Computed properties of TiWPS (P-6m2)

This crystal was modelled from TiWNS (P-6m2; itself made from Nb2SC by substitution) by replacing N by P.

VASP relaxed the cell in PBEsol, with PBE PAW potentials (P, S, Ti_sv, W_sv), a 520 eV cutoff, Gaussian smearing of 0.1 eV. That geometry also served for LAK (VASP). A copy was also relaxed with the machine-learned potential PET-OMat-S.

Computing times, on virtual CPUs of a shared server
Method | k-points | One run
PBEsol (VASP) | 13×13×3 | 2.9 min on 1 CPU
LAK (VASP) | 13×13×3 | 6.9 min on 1 CPU
PET-OMat-S | n/a | under 1 s on 1 CPU
One run is the wall time to compute the 8-atom cell from scratch, at fixed geometry with those k-points, plus any analysis of its bands, orbitals and charges, which differs between methods.

The cell's proportions changed by 24% as it relaxed. A machine-learned potential finds that this structure, once disturbed, distorts and gains at least 106 meV per atom. The density of states is a broadened average over interpolated bands, and can be 20% or more from the value at the Fermi level itself. The formation energy's elemental references include orthorhombic P and the S8 molecule.

Method | Formation energy (eV/atom) | Volume per atom (Å³) | Density of states at E_F (states/eV per atom)
PBEsol | −0.602 | 15.29 | 0.73
PET-OMat-S | −0.543 | 15.77 | n/a
LAK | n/a | n/a | 0.59

It has no band gap in PBEsol, and the states at the Fermi level are mainly W d and Ti d.

At 0 K, PET-OMat-S finds it unstable against strain.

The crystal is hexagonal (P-6m2). Its primitive cell in POSCAR format:
TiWPS
1.0
3.6842 0 0
-1.8421 3.1906 0
0 0 10.4044
P S Ti W
2 2 2 2
Direct
0 0 0.7637
0 0 0.2363
0.3333 0.6667 0.5
0.6667 0.3333 0
0.6667 0.3333 0.6496
0.6667 0.3333 0.3504
0.3333 0.6667 0.1362
0.3333 0.6667 0.8638